Relaxed structures: LaY2B6

Biaxial strain was applied to LaY2B6 in the (0001) plane. Positive strain is tensile. The atoms and the rest of the lattice relaxed, so that the only stress is the imposed one.

LaY2B6 (R-3m), relaxed in r2SCAN (VASP):
{"group": "R-3m", "cell": {"a": 5.793, "c": 12.001}, "sites": [["B", "18g", 0, 0.3138, 0.5], ["La", "3a", 0, 0, 0], ["Y", "6c", 0, 0, 0.3251]]}

LaY2B6 (R-3m), relaxed in mBEEF (VASP):
{"group": "R-3m", "cell": {"a": 5.734, "c": 12.006}, "sites": [["B", "18g", 0, 0.3189, 0.5], ["La", "3a", 0, 0, 0], ["Y", "6c", 0, 0, 0.3265]]}

LaY2B6 (R-3m), +1% biaxial strain in the (0001) plane, relaxed in r2SCAN (VASP):
{"group": "R-3m", "cell": {"a": 5.852, "c": 11.917}, "sites": [["B", "18g", 0, 0.3085, 0.5], ["La", "3a", 0, 0, 0], ["Y", "6c", 0, 0, 0.3236]]}

LaY2B6 (R-3m), +1% biaxial strain in the (0001) plane, relaxed in PBEsol (VASP):
{"group": "R-3m", "cell": {"a": 5.767, "c": 11.838}, "sites": [["B", "18g", 0, 0.3159, 0.5], ["La", "3a", 0, 0, 0], ["Y", "6c", 0, 0, 0.3255]]}

LaY2B6 (R-3m), +1% biaxial strain in the (0001) plane, relaxed in mBEEF (VASP):
{"group": "R-3m", "cell": {"a": 5.791, "c": 11.94}, "sites": [["B", "18g", 0, 0.3156, 0.5], ["La", "3a", 0, 0, 0], ["Y", "6c", 0, 0, 0.3257]]}

LaY2B6 (R-3m), +2% biaxial strain in the (0001) plane, relaxed in r2SCAN (VASP):
{"group": "R-3m", "cell": {"a": 5.91, "c": 11.83}, "sites": [["B", "18g", 0, 0.3026, 0.5], ["La", "3a", 0, 0, 0], ["Y", "6c", 0, 0, 0.3219]]}

LaY2B6 (R-3m), +2% biaxial strain in the (0001) plane, relaxed in PBEsol (VASP):
{"group": "R-3m", "cell": {"a": 5.824, "c": 11.761}, "sites": [["B", "18g", 0, 0.3117, 0.5], ["La", "3a", 0, 0, 0], ["Y", "6c", 0, 0, 0.3243]]}

LaY2B6 (R-3m), +2% biaxial strain in the (0001) plane, relaxed in mBEEF (VASP):
{"group": "R-3m", "cell": {"a": 5.848, "c": 11.866}, "sites": [["B", "18g", 0, 0.3108, 0.5], ["La", "3a", 0, 0, 0], ["Y", "6c", 0, 0, 0.3244]]}

LaY2B6 (R-3m), +3% biaxial strain in the (0001) plane, relaxed in r2SCAN (VASP):
{"group": "R-3m", "cell": {"a": 5.967, "c": 11.734}, "sites": [["B", "18g", 0, 0.2961, 0.5], ["La", "3a", 0, 0, 0], ["Y", "6c", 0, 0, 0.3201]]}

LaY2B6 (R-3m), +3% biaxial strain in the (0001) plane, relaxed in PBEsol (VASP):
{"group": "R-3m", "cell": {"a": 5.882, "c": 11.676}, "sites": [["B", "18g", 0, 0.3066, 0.5], ["La", "3a", 0, 0, 0], ["Y", "6c", 0, 0, 0.3228]]}

LaY2B6 (R-3m), +3% biaxial strain in the (0001) plane, relaxed in mBEEF (VASP):
{"group": "R-3m", "cell": {"a": 5.906, "c": 11.78}, "sites": [["B", "18g", 0, 0.3044, 0.5], ["La", "3a", 0, 0, 0], ["Y", "6c", 0, 0, 0.3225]]}

LaY2B6 (R-3m), +3% biaxial strain in the (0001) plane, other dimensions held, relaxed in r2SCAN (VASP):
{"group": "R-3m", "cell": {"a": 5.967, "c": 11.999}, "sites": [["B", "18g", 0, 0.2988, 0.5], ["La", "3a", 0, 0, 0], ["Y", "6c", 0, 0, 0.3209]]}

LaY2B6 (R-3m), +3% biaxial strain in the (0001) plane, other dimensions held, relaxed in PBEsol (VASP):
{"group": "R-3m", "cell": {"a": 5.882, "c": 11.91}, "sites": [["B", "18g", 0, 0.3088, 0.5], ["La", "3a", 0, 0, 0], ["Y", "6c", 0, 0, 0.3235]]}

LaY2B6 (R-3m), +3% biaxial strain in the (0001) plane, other dimensions held, relaxed in mBEEF (VASP):
{"group": "R-3m", "cell": {"a": 5.906, "c": 12.006}, "sites": [["B", "18g", 0, 0.3067, 0.5], ["La", "3a", 0, 0, 0], ["Y", "6c", 0, 0, 0.3232]]}
